Relaxed structures: AlNbO4

A uniaxial stress strained AlNbO4 along [010]. Positive strain is tensile. The atoms and the rest of the lattice relaxed, so that the only stress is the imposed one.

AlNbO4 (C2/m), relaxed in HSE06:
{"group": "C2/m", "cell": {"a": 12.108, "b": 3.761, "c": 6.456, "beta": 107.7}, "sites": [["Al", "4i", 0.2019, 0, 0.3229], ["Nb", "4i", 0.1048, 0, 0.7362], ["O", "4i", 0.0567, 0, 0.3623], ["O", "4i", 0.1405, 0, 0.0248], ["O", "4i", 0.1422, 0.5, 0.7043], ["O", "4i", 0.2376, 0.5, 0.3581]]}

AlNbO4 (C2/m), relaxed in r2SCAN+D3(BJ):
{"group": "C2/m", "cell": {"a": 12.108, "b": 3.759, "c": 6.469, "beta": 107.78}, "sites": [["Al", "4i", 0.202, 0, 0.3236], ["Nb", "4i", 0.1047, 0, 0.7369], ["O", "4i", 0.0574, 0, 0.3629], ["O", "4i", 0.1405, 0, 0.0267], ["O", "4i", 0.1424, 0.5, 0.7035], ["O", "4i", 0.2366, 0.5, 0.3578]]}

AlNbO4 (C2/m), -0.75% uniaxial strain along [010], relaxed in HSE06:
{"group": "C2/m", "cell": {"a": 12.145, "b": 3.733, "c": 6.466, "beta": 107.79}, "sites": [["Al", "4i", 0.2013, 0, 0.3228], ["Nb", "4i", 0.1044, 0, 0.7365], ["O", "4i", 0.0566, 0, 0.3624], ["O", "4i", 0.14, 0, 0.0247], ["O", "4i", 0.1428, 0.5, 0.7041], ["O", "4i", 0.2375, 0.5, 0.3579]]}

AlNbO4 (C2/m), -0.75% uniaxial strain along [010], relaxed in PBEsol:
{"group": "C2/m", "cell": {"a": 12.189, "b": 3.739, "c": 6.482, "beta": 107.89}, "sites": [["Al", "4i", 0.2013, 0, 0.3228], ["Nb", "4i", 0.1045, 0, 0.7352], ["O", "4i", 0.0569, 0, 0.363], ["O", "4i", 0.1402, 0, 0.0251], ["O", "4i", 0.143, 0.5, 0.7029], ["O", "4i", 0.2369, 0.5, 0.3575]]}

AlNbO4 (C2/m), -0.75% uniaxial strain along [010], relaxed in r2SCAN:
{"group": "C2/m", "cell": {"a": 12.173, "b": 3.738, "c": 6.492, "beta": 107.87}, "sites": [["Al", "4i", 0.2014, 0, 0.3235], ["Nb", "4i", 0.1044, 0, 0.7372], ["O", "4i", 0.0571, 0, 0.3625], ["O", "4i", 0.1403, 0, 0.0265], ["O", "4i", 0.1431, 0.5, 0.7035], ["O", "4i", 0.2368, 0.5, 0.358]]}

AlNbO4 (C2/m), -0.75% uniaxial strain along [010], relaxed in r2SCAN+D3(BJ):
{"group": "C2/m", "cell": {"a": 12.145, "b": 3.73, "c": 6.48, "beta": 107.88}, "sites": [["Al", "4i", 0.2014, 0, 0.3235], ["Nb", "4i", 0.1044, 0, 0.7372], ["O", "4i", 0.0573, 0, 0.363], ["O", "4i", 0.14, 0, 0.0267], ["O", "4i", 0.1431, 0.5, 0.7034], ["O", "4i", 0.2365, 0.5, 0.3576]]}

AlNbO4 (C2/m), +0.75% uniaxial strain along [010], relaxed in HSE06:
{"group": "C2/m", "cell": {"a": 12.073, "b": 3.789, "c": 6.446, "beta": 107.59}, "sites": [["Al", "4i", 0.2026, 0, 0.323], ["Nb", "4i", 0.105, 0, 0.7359], ["O", "4i", 0.0569, 0, 0.3621], ["O", "4i", 0.1411, 0, 0.0247], ["O", "4i", 0.1417, 0.5, 0.7044], ["O", "4i", 0.2378, 0.5, 0.3583]]}

AlNbO4 (C2/m), +0.75% uniaxial strain along [010], relaxed in PBEsol:
{"group": "C2/m", "cell": {"a": 12.116, "b": 3.796, "c": 6.461, "beta": 107.7}, "sites": [["Al", "4i", 0.2026, 0, 0.323], ["Nb", "4i", 0.1051, 0, 0.7345], ["O", "4i", 0.0572, 0, 0.3629], ["O", "4i", 0.1412, 0, 0.0251], ["O", "4i", 0.1417, 0.5, 0.7032], ["O", "4i", 0.237, 0.5, 0.3579]]}

AlNbO4 (C2/m), +0.75% uniaxial strain along [010], relaxed in r2SCAN:
{"group": "C2/m", "cell": {"a": 12.1, "b": 3.795, "c": 6.472, "beta": 107.67}, "sites": [["Al", "4i", 0.2027, 0, 0.3236], ["Nb", "4i", 0.105, 0, 0.7365], ["O", "4i", 0.0573, 0, 0.3623], ["O", "4i", 0.1414, 0, 0.0264], ["O", "4i", 0.1419, 0.5, 0.7037], ["O", "4i", 0.237, 0.5, 0.3585]]}

AlNbO4 (C2/m), +0.75% uniaxial strain along [010], relaxed in r2SCAN+D3(BJ):
{"group": "C2/m", "cell": {"a": 12.072, "b": 3.787, "c": 6.46, "beta": 107.67}, "sites": [["Al", "4i", 0.2027, 0, 0.3237], ["Nb", "4i", 0.105, 0, 0.7365], ["O", "4i", 0.0575, 0, 0.3628], ["O", "4i", 0.141, 0, 0.0267], ["O", "4i", 0.1418, 0.5, 0.7036], ["O", "4i", 0.2367, 0.5, 0.3581]]}

AlNbO4 (C2/m), +1.5% uniaxial strain along [010], relaxed in HSE06:
{"group": "C2/m", "cell": {"a": 12.039, "b": 3.818, "c": 6.437, "beta": 107.49}, "sites": [["Al", "4i", 0.2032, 0, 0.3231], ["Nb", "4i", 0.1053, 0, 0.7356], ["O", "4i", 0.057, 0, 0.3621], ["O", "4i", 0.1411, 0.5, 0.7045], ["O", "4i", 0.1415, 0, 0.0247], ["O", "4i", 0.2378, 0.5, 0.3586]]}

AlNbO4 (C2/m), +1.5% uniaxial strain along [010], relaxed in PBEsol:
{"group": "C2/m", "cell": {"a": 12.082, "b": 3.824, "c": 6.453, "beta": 107.61}, "sites": [["Al", "4i", 0.2031, 0, 0.3231], ["Nb", "4i", 0.1054, 0, 0.7342], ["O", "4i", 0.0572, 0, 0.3626], ["O", "4i", 0.1411, 0.5, 0.7034], ["O", "4i", 0.1417, 0, 0.0251], ["O", "4i", 0.2371, 0.5, 0.3582]]}

AlNbO4 (C2/m), +1.5% uniaxial strain along [010], relaxed in r2SCAN:
{"group": "C2/m", "cell": {"a": 12.066, "b": 3.823, "c": 6.462, "beta": 107.56}, "sites": [["Al", "4i", 0.2033, 0, 0.3237], ["Nb", "4i", 0.1053, 0, 0.7362], ["O", "4i", 0.0575, 0, 0.3622], ["O", "4i", 0.1413, 0.5, 0.7039], ["O", "4i", 0.1418, 0, 0.0264], ["O", "4i", 0.2371, 0.5, 0.3587]]}

AlNbO4 (C2/m), +1.5% uniaxial strain along [010], relaxed in r2SCAN+D3(BJ):
{"group": "C2/m", "cell": {"a": 12.038, "b": 3.815, "c": 6.45, "beta": 107.58}, "sites": [["Al", "4i", 0.2033, 0, 0.3237], ["Nb", "4i", 0.1053, 0, 0.7362], ["O", "4i", 0.0577, 0, 0.3627], ["O", "4i", 0.1412, 0.5, 0.7038], ["O", "4i", 0.1415, 0, 0.0267], ["O", "4i", 0.2368, 0.5, 0.3583]]}

AlNbO4 (C2/m), +1.5% uniaxial strain along [010], other dimensions held, relaxed in HSE06:
{"group": "C2/m", "cell": {"a": 12.108, "b": 3.818, "c": 6.456, "beta": 107.69}, "sites": [["Al", "4i", 0.2028, 0, 0.323], ["Nb", "4i", 0.1053, 0, 0.7354], ["O", "4i", 0.0566, 0, 0.3614], ["O", "4i", 0.1415, 0, 0.0242], ["O", "4i", 0.1416, 0.5, 0.7045], ["O", "4i", 0.2382, 0.5, 0.3589]]}

AlNbO4 (C2/m), +1.5% uniaxial strain along [010], other dimensions held, relaxed in PBEsol:
{"group": "C2/m", "cell": {"a": 12.152, "b": 3.824, "c": 6.471, "beta": 107.79}, "sites": [["Al", "4i", 0.2028, 0, 0.323], ["Nb", "4i", 0.1054, 0, 0.7339], ["O", "4i", 0.0568, 0, 0.3621], ["O", "4i", 0.1415, 0.5, 0.7033], ["O", "4i", 0.1418, 0, 0.0245], ["O", "4i", 0.2375, 0.5, 0.3585]]}

AlNbO4 (C2/m), +1.5% uniaxial strain along [010], other dimensions held, relaxed in r2SCAN:
{"group": "C2/m", "cell": {"a": 12.135, "b": 3.823, "c": 6.482, "beta": 107.77}, "sites": [["Al", "4i", 0.2029, 0, 0.3236], ["Nb", "4i", 0.1053, 0, 0.736], ["O", "4i", 0.057, 0, 0.3615], ["O", "4i", 0.1417, 0.5, 0.7038], ["O", "4i", 0.1419, 0, 0.0259], ["O", "4i", 0.2375, 0.5, 0.3591]]}

AlNbO4 (C2/m), +1.5% uniaxial strain along [010], other dimensions held, relaxed in r2SCAN+D3(BJ):
{"group": "C2/m", "cell": {"a": 12.108, "b": 3.815, "c": 6.469, "beta": 107.77}, "sites": [["Al", "4i", 0.2029, 0, 0.3236], ["Nb", "4i", 0.1053, 0, 0.736], ["O", "4i", 0.0572, 0, 0.362], ["O", "4i", 0.1416, 0, 0.0262], ["O", "4i", 0.1416, 0.5, 0.7038], ["O", "4i", 0.2372, 0.5, 0.3586]]}
